Cs2BiSbTe4 (C2/m)

Cs2BiSbTe4 was built from Tl2BiSbTe4 (C2/m; itself made from TlBiTe2 by substitution) by replacing Tl by Cs.

The DFT code relaxed the cell in PBEsol, with the DFT code's soft PAW datasets, plane waves to 420 eV, Gaussian smearing of 0.02 eV. That geometry also served for the hybrid PBE0. A copy was also relaxed with the machine-learned potential PET-MAD-S 1.6.

Computing times, on virtual CPUs of a shared Intel Xeon (Granite Rapids) server
Method | k-points | One run
PBEsol | 6×6×4 | 2.3 min on 1 CPU
r2SCAN | 6×6×4 | 2 min on 2 CPUs
PBE0 | 4×4×2 | 4.1 min on 4 CPUs
PET-MAD-S 1.6 | n/a | under 1 s on 1 CPU
One run is the wall time to compute the 8-atom cell from scratch, at fixed geometry with those k-points, plus any analysis of its bands, orbitals and charges, which differs between methods.

The PBE0 k-mesh misses a band edge, which was reached by a step of 0.12 eV along the PBEsol bands. Spin-orbit coupling is left out of the properties listed below, though the crystal holds Bi and Te.

data_Cs2BiSbTe4
_symmetry_space_group_name_H-M 'C2/m'
_symmetry_Int_Tables_number 12
_cell_length_a 17.803
_cell_length_b 4.519
_cell_length_c 7.814
_cell_angle_alpha 90
_cell_angle_beta 98.34
_cell_angle_gamma 90
loop_
_atom_site_label
_atom_site_fract_x
_atom_site_fract_y
_atom_site_fract_z
Sb1 0 0.5 0.5
Te1 0.0959 0 0.3718
Te2 0.4026 0 0.1409
Cs1 0.7478 0 0.2492
Bi1 0 0 0

Property | Method and value
Band gap (eV) | PBEsol gives 0.77, PBE0 gives 1.88
Formation energy (eV/atom) | PBEsol gives −0.567, PET-MAD-S 1.6 gives −0.690
Volume per atom (Å³) | PBEsol gives 38.87, PET-MAD-S 1.6 gives 40.76
Bulk modulus (GPa) | PBEsol gives 28, PET-MAD-S 1.6 gives 25
Harmonic-mean electron mass (m_e) | PBEsol gives 0.138
Shear modulus (GPa) | PBEsol gives 15, PET-MAD-S 1.6 gives 13

In PBEsol the gap is indirect; the valence edge is mainly Te p; the conduction edge is mainly Sb p, Bi p and Te s.

At 0 K, PBEsol finds no imaginary vibration at the zone centre.